Relaxed structures: Ag2InSn

Biaxial strain was applied to Ag2InSn in the (0001) plane. Positive strain is tensile. Indices refer to the conventional cell of the ordered crystal (P3m1). The atoms and the rest of the lattice relaxed, so that the only stress is the imposed one.

Ag2InSn (P3m1), -2% biaxial strain in the (0001) plane, relaxed in PBEsol:
{"group": "P3m1", "cell": {"a": 3.194, "c": 18.517}, "sites": [["Ag", "1a", 0, 0, 0.7583], ["Ag", "1b", "1/3", "2/3", 0.1215], ["Ag", "1c", "2/3", "1/3", 0.3722], ["Ag", "1c", "2/3", "1/3", 0.8731], ["In", "1a", 0, 0, 0.495], ["In", "1b", "1/3", "2/3", 0.6367], ["Sn", "1a", 0, 0, 0.2465], ["Sn", "1a", 0, 0, 0.9968]]}

Ag2InSn (P3m1), -1% biaxial strain in the (0001) plane, relaxed in PBEsol:
{"group": "P3m1", "cell": {"a": 3.227, "c": 18.32}, "sites": [["Ag", "1a", 0, 0, 0.7584], ["Ag", "1b", "1/3", "2/3", 0.1215], ["Ag", "1c", "2/3", "1/3", 0.372], ["Ag", "1c", "2/3", "1/3", 0.8733], ["In", "1a", 0, 0, 0.4947], ["In", "1b", "1/3", "2/3", 0.6371], ["Sn", "1a", 0, 0, 0.2464], ["Sn", "1a", 0, 0, 0.9967]]}

Ag2InSn (P3m1), +1% biaxial strain in the (0001) plane, relaxed in PBEsol:
{"group": "P3m1", "cell": {"a": 3.292, "c": 17.991}, "sites": [["Ag", "1a", 0, 0, 0.7588], ["Ag", "1b", "1/3", "2/3", 0.1214], ["Ag", "1c", "2/3", "1/3", 0.3714], ["Ag", "1c", "2/3", "1/3", 0.8736], ["In", "1a", 0, 0, 0.4939], ["In", "1b", "1/3", "2/3", 0.638], ["Sn", "1a", 0, 0, 0.2462], ["Sn", "1a", 0, 0, 0.9967]]}

Ag2InSn (P3m1), +2% biaxial strain in the (0001) plane, relaxed in PBEsol:
{"group": "P3m1", "cell": {"a": 3.325, "c": 17.84}, "sites": [["Ag", "1a", 0, 0, 0.7589], ["Ag", "1b", "1/3", "2/3", 0.1213], ["Ag", "1c", "2/3", "1/3", 0.3712], ["Ag", "1c", "2/3", "1/3", 0.8737], ["In", "1a", 0, 0, 0.4937], ["In", "1b", "1/3", "2/3", 0.6384], ["Sn", "1a", 0, 0, 0.2461], ["Sn", "1a", 0, 0, 0.9966]]}

Ag2InSn (P3m1), +2% biaxial strain in the (0001) plane, other dimensions held, relaxed in PBEsol:
{"group": "P3m1", "cell": {"a": 3.325, "c": 18.148}, "sites": [["Ag", "1a", 0, 0, 0.7595], ["Ag", "1b", "1/3", "2/3", 0.1212], ["Ag", "1c", "2/3", "1/3", 0.3708], ["Ag", "1c", "2/3", "1/3", 0.8738], ["In", "1a", 0, 0, 0.4934], ["In", "1b", "1/3", "2/3", 0.6388], ["Sn", "1a", 0, 0, 0.2458], ["Sn", "1a", 0, 0, 0.9967]]}
